Relaxed structures: Ti4Bi2Sb5As

Biaxial strain was applied to Ti4Bi2Sb5As in the (010) plane. Positive strain is tensile. Indices refer to the conventional cell of the ordered crystal (Amm2). The atoms and the rest of the lattice relaxed, so that the only stress is the imposed one.

Ti4Bi2Sb5As (Amm2), relaxed in r2SCAN+D3(BJ)-ATM (our DFT code):
{"group": "Amm2", "cell": {"a": 5.804, "b": 9.433, "c": 9.384}, "sites": [["As", "2b", 0.5, 0, 0.0901], ["Bi", "2a", 0, 0, 0.9003], ["Bi", "2b", 0.5, 0, 0.3907], ["Sb", "2a", 0, 0, 0.5901], ["Sb", "4d", 0, 0.1523, 0.2528], ["Sb", "4e", 0.5, 0.152, 0.7493], ["Ti", "8f", 0.2533, 0.2451, 0.0013]]}

Ti4Bi2Sb5As (Amm2), relaxed in HSEsol (our DFT code):
{"group": "Amm2", "cell": {"a": 5.697, "b": 9.352, "c": 9.309}, "sites": [["As", "2b", 0.5, 0, 0.0907], ["Bi", "2a", 0, 0, 0.9004], ["Bi", "2b", 0.5, 0, 0.3908], ["Sb", "2a", 0, 0, 0.5908], ["Sb", "4d", 0, 0.1521, 0.2526], ["Sb", "4e", 0.5, 0.1519, 0.7494], ["Ti", "8f", 0.2531, 0.2454, 0.001]]}

Ti4Bi2Sb5As (Amm2), -2.4% biaxial strain in the (010) plane, relaxed in r2SCAN (our DFT code):
{"group": "Amm2", "cell": {"a": 5.701, "b": 9.636, "c": 9.2}, "sites": [["As", "2b", 0.5, 0, 0.0886], ["Bi", "2a", 0, 0, 0.9029], ["Bi", "2b", 0.5, 0, 0.3917], ["Sb", "2a", 0, 0, 0.5891], ["Sb", "4d", 0, 0.1512, 0.2525], ["Sb", "4e", 0.5, 0.1505, 0.7493], ["Ti", "8f", 0.2527, 0.2454, 0.0012]]}

Ti4Bi2Sb5As (Amm2), -2.4% biaxial strain in the (010) plane, relaxed in PBEsol (our DFT code):
{"group": "Amm2", "cell": {"a": 5.608, "b": 9.549, "c": 9.127}, "sites": [["As", "2b", 0.5, 0, 0.0872], ["Bi", "2a", 0, 0, 0.9041], ["Bi", "2b", 0.5, 0, 0.3925], ["Sb", "2a", 0, 0, 0.5885], ["Sb", "4d", 0, 0.1523, 0.2521], ["Sb", "4e", 0.5, 0.1517, 0.7493], ["Ti", "8f", 0.2527, 0.2456, 0.0014]]}

Ti4Bi2Sb5As (Amm2), -2.4% biaxial strain in the (010) plane, relaxed in r2SCAN+D3(BJ)-ATM (our DFT code):
{"group": "Amm2", "cell": {"a": 5.664, "b": 9.589, "c": 9.159}, "sites": [["As", "2b", 0.5, 0, 0.0885], ["Bi", "2a", 0, 0, 0.903], ["Bi", "2b", 0.5, 0, 0.3918], ["Sb", "2a", 0, 0, 0.5891], ["Sb", "4d", 0, 0.1513, 0.2524], ["Sb", "4e", 0.5, 0.1506, 0.7493], ["Ti", "8f", 0.2527, 0.2455, 0.0012]]}

Ti4Bi2Sb5As (Amm2), -2.4% biaxial strain in the (010) plane, relaxed in HSE06 (our DFT code):
{"group": "Amm2", "cell": {"a": 5.612, "b": 9.6, "c": 9.162}, "sites": [["As", "2b", 0.5, 0, 0.0892], ["Bi", "2a", 0, 0, 0.9024], ["Bi", "2b", 0.5, 0, 0.3914], ["Sb", "2a", 0, 0, 0.5897], ["Sb", "4d", 0, 0.1509, 0.2525], ["Sb", "4e", 0.5, 0.1504, 0.7496], ["Ti", "8f", 0.2526, 0.2457, 0.001]]}

Ti4Bi2Sb5As (Amm2), -2.4% biaxial strain in the (010) plane, relaxed in HSEsol (our DFT code):
{"group": "Amm2", "cell": {"a": 5.56, "b": 9.507, "c": 9.086}, "sites": [["As", "2b", 0.5, 0, 0.0891], ["Bi", "2a", 0, 0, 0.9029], ["Bi", "2b", 0.5, 0, 0.3919], ["Sb", "2a", 0, 0, 0.5897], ["Sb", "4d", 0, 0.1512, 0.2522], ["Sb", "4e", 0.5, 0.1506, 0.7495], ["Ti", "8f", 0.2526, 0.2458, 0.0009]]}

Ti4Bi2Sb5As (Amm2), -2.4% biaxial strain in the (010) plane, relaxed in LDA (CP2K):
{"group": "Amm2", "cell": {"a": 5.586, "b": 9.492, "c": 9.082}, "sites": [["As", "2b", 0.5, 0, 0.0874], ["Bi", "2a", 0, 0, 0.9041], ["Bi", "2b", 0.5, 0, 0.3918], ["Sb", "2a", 0, 0, 0.5896], ["Sb", "4d", 0, 0.1521, 0.2518], ["Sb", "4e", 0.5, 0.1517, 0.7493], ["Ti", "8f", 0.253, 0.2455, 0.0014]]}

Ti4Bi2Sb5As (Amm2), -1.2% biaxial strain in the (010) plane, relaxed in r2SCAN (our DFT code):
{"group": "Amm2", "cell": {"a": 5.771, "b": 9.553, "c": 9.313}, "sites": [["As", "2b", 0.5, 0, 0.0895], ["Bi", "2a", 0, 0, 0.9015], ["Bi", "2b", 0.5, 0, 0.3911], ["Sb", "2a", 0, 0, 0.5897], ["Sb", "4d", 0, 0.1516, 0.2527], ["Sb", "4e", 0.5, 0.1511, 0.7494], ["Ti", "8f", 0.253, 0.2453, 0.0012]]}

Ti4Bi2Sb5As (Amm2), -1.2% biaxial strain in the (010) plane, relaxed in PBEsol (our DFT code):
{"group": "Amm2", "cell": {"a": 5.677, "b": 9.466, "c": 9.239}, "sites": [["As", "2b", 0.5, 0, 0.0879], ["Bi", "2a", 0, 0, 0.9028], ["Bi", "2b", 0.5, 0, 0.392], ["Sb", "2a", 0, 0, 0.589], ["Sb", "4d", 0, 0.1528, 0.2522], ["Sb", "4e", 0.5, 0.1524, 0.7493], ["Ti", "8f", 0.253, 0.2454, 0.0015]]}

Ti4Bi2Sb5As (Amm2), -1.2% biaxial strain in the (010) plane, relaxed in r2SCAN+D3(BJ)-ATM (our DFT code):
{"group": "Amm2", "cell": {"a": 5.734, "b": 9.507, "c": 9.272}, "sites": [["As", "2b", 0.5, 0, 0.0893], ["Bi", "2a", 0, 0, 0.9016], ["Bi", "2b", 0.5, 0, 0.3913], ["Sb", "2a", 0, 0, 0.5896], ["Sb", "4d", 0, 0.1517, 0.2526], ["Sb", "4e", 0.5, 0.1513, 0.7494], ["Ti", "8f", 0.253, 0.2453, 0.0013]]}

Ti4Bi2Sb5As (Amm2), -1.2% biaxial strain in the (010) plane, relaxed in HSE06 (our DFT code):
{"group": "Amm2", "cell": {"a": 5.681, "b": 9.517, "c": 9.275}, "sites": [["As", "2b", 0.5, 0, 0.0899], ["Bi", "2a", 0, 0, 0.9012], ["Bi", "2b", 0.5, 0, 0.3908], ["Sb", "2a", 0, 0, 0.5903], ["Sb", "4d", 0, 0.1513, 0.2527], ["Sb", "4e", 0.5, 0.151, 0.7496], ["Ti", "8f", 0.2528, 0.2455, 0.001]]}

Ti4Bi2Sb5As (Amm2), -1.2% biaxial strain in the (010) plane, relaxed in HSEsol (our DFT code):
{"group": "Amm2", "cell": {"a": 5.629, "b": 9.427, "c": 9.197}, "sites": [["As", "2b", 0.5, 0, 0.0898], ["Bi", "2a", 0, 0, 0.9016], ["Bi", "2b", 0.5, 0, 0.3913], ["Sb", "2a", 0, 0, 0.5903], ["Sb", "4d", 0, 0.1516, 0.2524], ["Sb", "4e", 0.5, 0.1513, 0.7495], ["Ti", "8f", 0.2528, 0.2456, 0.001]]}

Ti4Bi2Sb5As (Amm2), -1.2% biaxial strain in the (010) plane, relaxed in LDA (CP2K):
{"group": "Amm2", "cell": {"a": 5.655, "b": 9.41, "c": 9.194}, "sites": [["As", "2b", 0.5, 0, 0.0882], ["Bi", "2a", 0, 0, 0.9029], ["Bi", "2b", 0.5, 0, 0.3914], ["Sb", "2a", 0, 0, 0.5901], ["Sb", "4d", 0, 0.1525, 0.2518], ["Sb", "4e", 0.5, 0.1523, 0.7493], ["Ti", "8f", 0.2534, 0.2454, 0.0015]]}

Ti4Bi2Sb5As (Amm2), +1.2% biaxial strain in the (010) plane, relaxed in r2SCAN (our DFT code):
{"group": "Amm2", "cell": {"a": 5.911, "b": 9.409, "c": 9.539}, "sites": [["As", "2b", 0.5, 0, 0.091], ["Bi", "2a", 0, 0, 0.899], ["Bi", "2b", 0.5, 0, 0.3902], ["Sb", "2a", 0, 0, 0.5907], ["Sb", "4d", 0, 0.1527, 0.2531], ["Sb", "4e", 0.5, 0.1525, 0.7492], ["Ti", "8f", 0.2536, 0.2448, 0.0014]]}

Ti4Bi2Sb5As (Amm2), +1.2% biaxial strain in the (010) plane, relaxed in PBEsol (our DFT code):
{"group": "Amm2", "cell": {"a": 5.815, "b": 9.324, "c": 9.463}, "sites": [["As", "2b", 0.5, 0, 0.0891], ["Bi", "2a", 0, 0, 0.9003], ["Bi", "2b", 0.5, 0, 0.3911], ["Sb", "2a", 0, 0, 0.5898], ["Sb", "4d", 0, 0.1539, 0.2526], ["Sb", "4e", 0.5, 0.1538, 0.7493], ["Ti", "8f", 0.2537, 0.2449, 0.0017]]}

Ti4Bi2Sb5As (Amm2), +1.2% biaxial strain in the (010) plane, relaxed in r2SCAN+D3(BJ)-ATM (our DFT code):
{"group": "Amm2", "cell": {"a": 5.873, "b": 9.365, "c": 9.497}, "sites": [["As", "2b", 0.5, 0, 0.0908], ["Bi", "2a", 0, 0, 0.8991], ["Bi", "2b", 0.5, 0, 0.3903], ["Sb", "2a", 0, 0, 0.5906], ["Sb", "4d", 0, 0.1528, 0.253], ["Sb", "4e", 0.5, 0.1527, 0.7492], ["Ti", "8f", 0.2536, 0.2449, 0.0014]]}

Ti4Bi2Sb5As (Amm2), +1.2% biaxial strain in the (010) plane, relaxed in HSE06 (our DFT code):
{"group": "Amm2", "cell": {"a": 5.819, "b": 9.371, "c": 9.5}, "sites": [["As", "2b", 0.5, 0, 0.0915], ["Bi", "2a", 0, 0, 0.8987], ["Bi", "2b", 0.5, 0, 0.3899], ["Sb", "2a", 0, 0, 0.5914], ["Sb", "4d", 0, 0.1523, 0.2531], ["Sb", "4e", 0.5, 0.1522, 0.7494], ["Ti", "8f", 0.2533, 0.2451, 0.0011]]}

Ti4Bi2Sb5As (Amm2), +1.2% biaxial strain in the (010) plane, relaxed in HSEsol (our DFT code):
{"group": "Amm2", "cell": {"a": 5.765, "b": 9.284, "c": 9.421}, "sites": [["As", "2b", 0.5, 0, 0.0914], ["Bi", "2a", 0, 0, 0.8992], ["Bi", "2b", 0.5, 0, 0.3904], ["Sb", "2a", 0, 0, 0.5913], ["Sb", "4d", 0, 0.1526, 0.2528], ["Sb", "4e", 0.5, 0.1525, 0.7493], ["Ti", "8f", 0.2533, 0.2452, 0.0011]]}

Ti4Bi2Sb5As (Amm2), +1.2% biaxial strain in the (010) plane, relaxed in LDA (CP2K):
{"group": "Amm2", "cell": {"a": 5.792, "b": 9.265, "c": 9.417}, "sites": [["As", "2b", 0.5, 0, 0.0894], ["Bi", "2a", 0, 0, 0.9006], ["Bi", "2b", 0.5, 0, 0.3908], ["Sb", "2a", 0, 0, 0.5907], ["Sb", "4d", 0, 0.1536, 0.2521], ["Sb", "4e", 0.5, 0.1537, 0.7491], ["Ti", "8f", 0.2541, 0.2449, 0.0017]]}

Ti4Bi2Sb5As (Amm2), +2.4% biaxial strain in the (010) plane, relaxed in r2SCAN (our DFT code):
{"group": "Amm2", "cell": {"a": 5.981, "b": 9.344, "c": 9.652}, "sites": [["As", "2b", 0.5, 0, 0.0915], ["Bi", "2a", 0, 0, 0.8979], ["Bi", "2b", 0.5, 0, 0.3899], ["Sb", "2a", 0, 0, 0.591], ["Sb", "4d", 0, 0.1533, 0.2533], ["Sb", "4e", 0.5, 0.1532, 0.749], ["Ti", "8f", 0.254, 0.2445, 0.0015]]}

Ti4Bi2Sb5As (Amm2), +2.4% biaxial strain in the (010) plane, relaxed in PBEsol (our DFT code):
{"group": "Amm2", "cell": {"a": 5.884, "b": 9.259, "c": 9.575}, "sites": [["As", "2b", 0.5, 0, 0.0896], ["Bi", "2a", 0, 0, 0.8992], ["Bi", "2b", 0.5, 0, 0.3909], ["Sb", "2a", 0, 0, 0.5901], ["Sb", "4d", 0, 0.1545, 0.2528], ["Sb", "4e", 0.5, 0.1545, 0.7491], ["Ti", "8f", 0.2541, 0.2447, 0.0018]]}

Ti4Bi2Sb5As (Amm2), +2.4% biaxial strain in the (010) plane, relaxed in r2SCAN+D3(BJ)-ATM (our DFT code):
{"group": "Amm2", "cell": {"a": 5.943, "b": 9.303, "c": 9.609}, "sites": [["As", "2b", 0.5, 0, 0.0913], ["Bi", "2a", 0, 0, 0.898], ["Bi", "2b", 0.5, 0, 0.39], ["Sb", "2a", 0, 0, 0.591], ["Sb", "4d", 0, 0.1535, 0.2533], ["Sb", "4e", 0.5, 0.1534, 0.7491], ["Ti", "8f", 0.254, 0.2446, 0.0015]]}

Ti4Bi2Sb5As (Amm2), +2.4% biaxial strain in the (010) plane, relaxed in HSE06 (our DFT code):
{"group": "Amm2", "cell": {"a": 5.888, "b": 9.307, "c": 9.613}, "sites": [["As", "2b", 0.5, 0, 0.0922], ["Bi", "2a", 0, 0, 0.8976], ["Bi", "2b", 0.5, 0, 0.3896], ["Sb", "2a", 0, 0, 0.5918], ["Sb", "4d", 0, 0.1529, 0.2533], ["Sb", "4e", 0.5, 0.1528, 0.7492], ["Ti", "8f", 0.2537, 0.2449, 0.0012]]}

Ti4Bi2Sb5As (Amm2), +2.4% biaxial strain in the (010) plane, relaxed in HSEsol (our DFT code):
{"group": "Amm2", "cell": {"a": 5.834, "b": 9.222, "c": 9.532}, "sites": [["As", "2b", 0.5, 0, 0.0921], ["Bi", "2a", 0, 0, 0.8981], ["Bi", "2b", 0.5, 0, 0.3901], ["Sb", "2a", 0, 0, 0.5918], ["Sb", "4d", 0, 0.1532, 0.253], ["Sb", "4e", 0.5, 0.1532, 0.7491], ["Ti", "8f", 0.2536, 0.245, 0.0011]]}

Ti4Bi2Sb5As (Amm2), +2.4% biaxial strain in the (010) plane, relaxed in LDA (CP2K):
{"group": "Amm2", "cell": {"a": 5.861, "b": 9.198, "c": 9.529}, "sites": [["As", "2b", 0.5, 0, 0.0898], ["Bi", "2a", 0, 0, 0.8997], ["Bi", "2b", 0.5, 0, 0.3907], ["Sb", "2a", 0, 0, 0.591], ["Sb", "4d", 0, 0.1542, 0.2522], ["Sb", "4e", 0.5, 0.1544, 0.7488], ["Ti", "8f", 0.2545, 0.2446, 0.0019]]}

Ti4Bi2Sb5As (Amm2), +2.4% biaxial strain in the (010) plane, other dimensions held, relaxed in r2SCAN (our DFT code):
{"group": "Amm2", "cell": {"a": 5.981, "b": 9.479, "c": 9.652}, "sites": [["As", "2b", 0.5, 0, 0.0911], ["Bi", "2a", 0, 0, 0.8984], ["Bi", "2b", 0.5, 0, 0.3897], ["Sb", "2a", 0, 0, 0.5908], ["Sb", "4d", 0, 0.1526, 0.2534], ["Sb", "4e", 0.5, 0.1524, 0.7492], ["Ti", "8f", 0.2537, 0.2446, 0.0014]]}

Ti4Bi2Sb5As (Amm2), +2.4% biaxial strain in the (010) plane, other dimensions held, relaxed in PBEsol (our DFT code):
{"group": "Amm2", "cell": {"a": 5.884, "b": 9.393, "c": 9.575}, "sites": [["As", "2b", 0.5, 0, 0.0892], ["Bi", "2a", 0, 0, 0.8998], ["Bi", "2b", 0.5, 0, 0.3908], ["Sb", "2a", 0, 0, 0.5899], ["Sb", "4d", 0, 0.1539, 0.2528], ["Sb", "4e", 0.5, 0.1538, 0.7492], ["Ti", "8f", 0.2538, 0.2448, 0.0017]]}

Ti4Bi2Sb5As (Amm2), +2.4% biaxial strain in the (010) plane, other dimensions held, relaxed in r2SCAN+D3(BJ)-ATM (our DFT code):
{"group": "Amm2", "cell": {"a": 5.943, "b": 9.433, "c": 9.609}, "sites": [["As", "2b", 0.5, 0, 0.0909], ["Bi", "2a", 0, 0, 0.8985], ["Bi", "2b", 0.5, 0, 0.3899], ["Sb", "2a", 0, 0, 0.5908], ["Sb", "4d", 0, 0.1527, 0.2533], ["Sb", "4e", 0.5, 0.1526, 0.7493], ["Ti", "8f", 0.2537, 0.2447, 0.0014]]}

Ti4Bi2Sb5As (Amm2), +2.4% biaxial strain in the (010) plane, other dimensions held, relaxed in HSE06 (our DFT code):
{"group": "Amm2", "cell": {"a": 5.888, "b": 9.44, "c": 9.613}, "sites": [["As", "2b", 0.5, 0, 0.0917], ["Bi", "2a", 0, 0, 0.8981], ["Bi", "2b", 0.5, 0, 0.3894], ["Sb", "2a", 0, 0, 0.5915], ["Sb", "4d", 0, 0.1522, 0.2535], ["Sb", "4e", 0.5, 0.1521, 0.7495], ["Ti", "8f", 0.2534, 0.245, 0.0011]]}

Ti4Bi2Sb5As (Amm2), +2.4% biaxial strain in the (010) plane, other dimensions held, relaxed in HSEsol (our DFT code):
{"group": "Amm2", "cell": {"a": 5.834, "b": 9.352, "c": 9.532}, "sites": [["As", "2b", 0.5, 0, 0.0916], ["Bi", "2a", 0, 0, 0.8986], ["Bi", "2b", 0.5, 0, 0.39], ["Sb", "2a", 0, 0, 0.5915], ["Sb", "4d", 0, 0.1525, 0.2531], ["Sb", "4e", 0.5, 0.1524, 0.7494], ["Ti", "8f", 0.2534, 0.2451, 0.001]]}

Ti4Bi2Sb5As (Amm2), +2.4% biaxial strain in the (010) plane, other dimensions held, relaxed in LDA (CP2K):
{"group": "Amm2", "cell": {"a": 5.861, "b": 9.335, "c": 9.529}, "sites": [["As", "2b", 0.5, 0, 0.0894], ["Bi", "2a", 0, 0, 0.9003], ["Bi", "2b", 0.5, 0, 0.3906], ["Sb", "2a", 0, 0, 0.5908], ["Sb", "4d", 0, 0.1535, 0.2523], ["Sb", "4e", 0.5, 0.1537, 0.749], ["Ti", "8f", 0.2542, 0.2447, 0.0018]]}
